Relaxed structures: HfV3Si8

A uniaxial stress strained HfV3Si8 along [001]. Positive strain is tensile. Indices refer to the conventional cell of the ordered crystal (Amm2). The atoms and the rest of the lattice relaxed, so that the only stress is the imposed one.

HfV3Si8 (Amm2), relaxed in PBEsol (VASP):
{"group": "Amm2", "cell": {"a": 7.147, "b": 3.466, "c": 13.119}, "sites": [["Hf", "2b", 0.5, 0, 0.1034], ["Si", "2a", 0, 0, 0.4306], ["Si", "2a", 0, 0, 0.7486], ["Si", "2b", 0.5, 0, 0.4327], ["Si", "2b", 0.5, 0, 0.7657], ["Si", "4c", 0.2372, 0, 0.5559], ["Si", "4c", 0.2454, 0, 0.2536], ["V", "2a", 0, 0, 0.1069], ["V", "4c", 0.2331, 0, 0.8966]]}

HfV3Si8 (Amm2), relaxed in rSCAN (VASP):
{"group": "Amm2", "cell": {"a": 7.055, "b": 3.473, "c": 13.517}, "sites": [["Hf", "2b", 0.5, 0, 0.1048], ["Si", "2a", 0, 0, 0.4298], ["Si", "2a", 0, 0, 0.7512], ["Si", "2b", 0.5, 0, 0.4389], ["Si", "2b", 0.5, 0, 0.7606], ["Si", "4c", 0.2338, 0, 0.5537], ["Si", "4c", 0.2461, 0, 0.2539], ["V", "2a", 0, 0, 0.1132], ["V", "4c", 0.2434, 0, 0.8932]]}

HfV3Si8 (Amm2), -1.5% uniaxial strain along [001], relaxed in PBEsol (VASP):
{"group": "Amm2", "cell": {"a": 7.199, "b": 3.469, "c": 12.922}, "sites": [["Hf", "2b", 0.5, 0, 0.1027], ["Si", "2a", 0, 0, 0.4313], ["Si", "2a", 0, 0, 0.7476], ["Si", "2b", 0.5, 0, 0.4307], ["Si", "2b", 0.5, 0, 0.768], ["Si", "4c", 0.2386, 0, 0.5564], ["Si", "4c", 0.2449, 0, 0.2536], ["V", "2a", 0, 0, 0.1046], ["V", "4c", 0.2293, 0, 0.8976]]}

HfV3Si8 (Amm2), -1.5% uniaxial strain along [001], relaxed in rSCAN (VASP):
{"group": "Amm2", "cell": {"a": 7.088, "b": 3.479, "c": 13.33}, "sites": [["Hf", "2b", 0.5, 0, 0.1041], ["Si", "2a", 0, 0, 0.4304], ["Si", "2a", 0, 0, 0.7508], ["Si", "2b", 0.5, 0, 0.4372], ["Si", "2b", 0.5, 0, 0.7617], ["Si", "4c", 0.2352, 0, 0.5543], ["Si", "4c", 0.2458, 0, 0.2537], ["V", "2a", 0, 0, 0.1113], ["V", "4c", 0.2414, 0, 0.8943]]}

HfV3Si8 (Amm2), -1.5% uniaxial strain along [001], relaxed in PBE (CP2K):
{"group": "Amm2", "cell": {"a": 7.138, "b": 3.51, "c": 13.349}, "sites": [["Hf", "2b", 0.5, 0, 0.104], ["Si", "2a", 0, 0, 0.43], ["Si", "2a", 0, 0, 0.7499], ["Si", "2b", 0.5, 0, 0.435], ["Si", "2b", 0.5, 0, 0.7627], ["Si", "4c", 0.236, 0, 0.5551], ["Si", "4c", 0.2457, 0, 0.254], ["V", "2a", 0, 0, 0.1101], ["V", "4c", 0.2382, 0, 0.8952]]}

HfV3Si8 (Amm2), -0.75% uniaxial strain along [001], relaxed in PBEsol (VASP):
{"group": "Amm2", "cell": {"a": 7.176, "b": 3.466, "c": 13.021}, "sites": [["Hf", "2b", 0.5, 0, 0.1031], ["Si", "2a", 0, 0, 0.431], ["Si", "2a", 0, 0, 0.7479], ["Si", "2b", 0.5, 0, 0.4315], ["Si", "2b", 0.5, 0, 0.7671], ["Si", "4c", 0.2381, 0, 0.5561], ["Si", "4c", 0.2452, 0, 0.2536], ["V", "2a", 0, 0, 0.1055], ["V", "4c", 0.2306, 0, 0.8971]]}

HfV3Si8 (Amm2), -0.75% uniaxial strain along [001], relaxed in rSCAN (VASP):
{"group": "Amm2", "cell": {"a": 7.07, "b": 3.475, "c": 13.431}, "sites": [["Hf", "2b", 0.5, 0, 0.1044], ["Si", "2a", 0, 0, 0.43], ["Si", "2a", 0, 0, 0.7511], ["Si", "2b", 0.5, 0, 0.4381], ["Si", "2b", 0.5, 0, 0.761], ["Si", "4c", 0.2344, 0, 0.5539], ["Si", "4c", 0.246, 0, 0.2538], ["V", "2a", 0, 0, 0.1126], ["V", "4c", 0.2427, 0, 0.8937]]}

HfV3Si8 (Amm2), -0.75% uniaxial strain along [001], relaxed in PBE (CP2K):
{"group": "Amm2", "cell": {"a": 7.115, "b": 3.507, "c": 13.451}, "sites": [["Hf", "2b", 0.5, 0, 0.1042], ["Si", "2a", 0, 0, 0.4295], ["Si", "2a", 0, 0, 0.7505], ["Si", "2b", 0.5, 0, 0.4361], ["Si", "2b", 0.5, 0, 0.7615], ["Si", "4c", 0.235, 0, 0.5548], ["Si", "4c", 0.246, 0, 0.254], ["V", "2a", 0, 0, 0.1115], ["V", "4c", 0.2409, 0, 0.8946]]}

HfV3Si8 (Amm2), +0.75% uniaxial strain along [001], relaxed in PBEsol (VASP):
{"group": "Amm2", "cell": {"a": 7.126, "b": 3.463, "c": 13.218}, "sites": [["Hf", "2b", 0.5, 0, 0.1038], ["Si", "2a", 0, 0, 0.4301], ["Si", "2a", 0, 0, 0.7491], ["Si", "2b", 0.5, 0, 0.4338], ["Si", "2b", 0.5, 0, 0.7647], ["Si", "4c", 0.2365, 0, 0.5555], ["Si", "4c", 0.2456, 0, 0.2537], ["V", "2a", 0, 0, 0.1081], ["V", "4c", 0.2347, 0, 0.8961]]}

HfV3Si8 (Amm2), +0.75% uniaxial strain along [001], relaxed in rSCAN (VASP):
{"group": "Amm2", "cell": {"a": 7.038, "b": 3.468, "c": 13.634}, "sites": [["Hf", "2b", 0.5, 0, 0.105], ["Si", "2a", 0, 0, 0.4292], ["Si", "2a", 0, 0, 0.7518], ["Si", "2b", 0.5, 0, 0.4399], ["Si", "2b", 0.5, 0, 0.7598], ["Si", "4c", 0.2326, 0, 0.5533], ["Si", "4c", 0.2464, 0, 0.2539], ["V", "2a", 0, 0, 0.1149], ["V", "4c", 0.2455, 0, 0.8925]]}

HfV3Si8 (Amm2), +0.75% uniaxial strain along [001], relaxed in PBE (CP2K):
{"group": "Amm2", "cell": {"a": 7.082, "b": 3.498, "c": 13.654}, "sites": [["Hf", "2b", 0.5, 0, 0.1047], ["Si", "2a", 0, 0, 0.4288], ["Si", "2a", 0, 0, 0.7516], ["Si", "2b", 0.5, 0, 0.438], ["Si", "2b", 0.5, 0, 0.7599], ["Si", "4c", 0.2333, 0, 0.5542], ["Si", "4c", 0.2466, 0, 0.254], ["V", "2a", 0, 0, 0.114], ["V", "4c", 0.2453, 0, 0.8933]]}

HfV3Si8 (Amm2), +1.5% uniaxial strain along [001], relaxed in PBEsol (VASP):
{"group": "Amm2", "cell": {"a": 7.095, "b": 3.464, "c": 13.316}, "sites": [["Hf", "2b", 0.5, 0, 0.1039], ["Si", "2a", 0, 0, 0.4294], ["Si", "2a", 0, 0, 0.7499], ["Si", "2b", 0.5, 0, 0.4352], ["Si", "2b", 0.5, 0, 0.7631], ["Si", "4c", 0.2353, 0, 0.5552], ["Si", "4c", 0.2458, 0, 0.2537], ["V", "2a", 0, 0, 0.1098], ["V", "4c", 0.2379, 0, 0.8954]]}

HfV3Si8 (Amm2), +1.5% uniaxial strain along [001], relaxed in rSCAN (VASP):
{"group": "Amm2", "cell": {"a": 7.027, "b": 3.462, "c": 13.736}, "sites": [["Hf", "2b", 0.5, 0, 0.8946], ["Si", "2a", 0, 0, 0.2479], ["Si", "2a", 0, 0, 0.5712], ["Si", "2b", 0.5, 0, 0.2404], ["Si", "2b", 0.5, 0, 0.5595], ["Si", "4c", 0.2319, 0, 0.4472], ["Si", "4c", 0.2466, 0, 0.746], ["V", "2a", 0, 0, 0.8843], ["V", "4c", 0.2467, 0, 0.1079]]}

HfV3Si8 (Amm2), +1.5% uniaxial strain along [001], relaxed in PBE (CP2K):
{"group": "Amm2", "cell": {"a": 7.07, "b": 3.492, "c": 13.756}, "sites": [["Hf", "2b", 0.5, 0, 0.105], ["Si", "2a", 0, 0, 0.4286], ["Si", "2a", 0, 0, 0.7519], ["Si", "2b", 0.5, 0, 0.4388], ["Si", "2b", 0.5, 0, 0.7594], ["Si", "4c", 0.2326, 0, 0.5538], ["Si", "4c", 0.2468, 0, 0.254], ["V", "2a", 0, 0, 0.115], ["V", "4c", 0.2468, 0, 0.8928]]}

HfV3Si8 (Amm2), +1.5% uniaxial strain along [001], other dimensions held, relaxed in PBEsol (VASP):
{"group": "Amm2", "cell": {"a": 7.147, "b": 3.466, "c": 13.316}, "sites": [["Hf", "2b", 0.5, 0, 0.1043], ["Si", "2a", 0, 0, 0.4301], ["Si", "2a", 0, 0, 0.7493], ["Si", "2b", 0.5, 0, 0.4344], ["Si", "2b", 0.5, 0, 0.7645], ["Si", "4c", 0.2362, 0, 0.5551], ["Si", "4c", 0.2457, 0, 0.2536], ["V", "2a", 0, 0, 0.1089], ["V", "4c", 0.2355, 0, 0.8956]]}

HfV3Si8 (Amm2), +1.5% uniaxial strain along [001], other dimensions held, relaxed in rSCAN (VASP):
{"group": "Amm2", "cell": {"a": 7.052, "b": 3.472, "c": 13.736}, "sites": [["Hf", "2b", 0.5, 0, 0.8946], ["Si", "2a", 0, 0, 0.248], ["Si", "2a", 0, 0, 0.5709], ["Si", "2b", 0.5, 0, 0.2403], ["Si", "2b", 0.5, 0, 0.5596], ["Si", "4c", 0.2323, 0, 0.4472], ["Si", "4c", 0.2465, 0, 0.7461], ["V", "2a", 0, 0, 0.8844], ["V", "4c", 0.2462, 0, 0.1078]]}

HfV3Si8 (Amm2), +1.5% uniaxial strain along [001], other dimensions held, relaxed in PBE (CP2K):
{"group": "Amm2", "cell": {"a": 7.097, "b": 3.503, "c": 13.756}, "sites": [["Hf", "2b", 0.5, 0, 0.105], ["Si", "2a", 0, 0, 0.4289], ["Si", "2a", 0, 0, 0.7518], ["Si", "2b", 0.5, 0, 0.4387], ["Si", "2b", 0.5, 0, 0.7595], ["Si", "4c", 0.2329, 0, 0.5539], ["Si", "4c", 0.2467, 0, 0.254], ["V", "2a", 0, 0, 0.1148], ["V", "4c", 0.2463, 0, 0.8928]]}
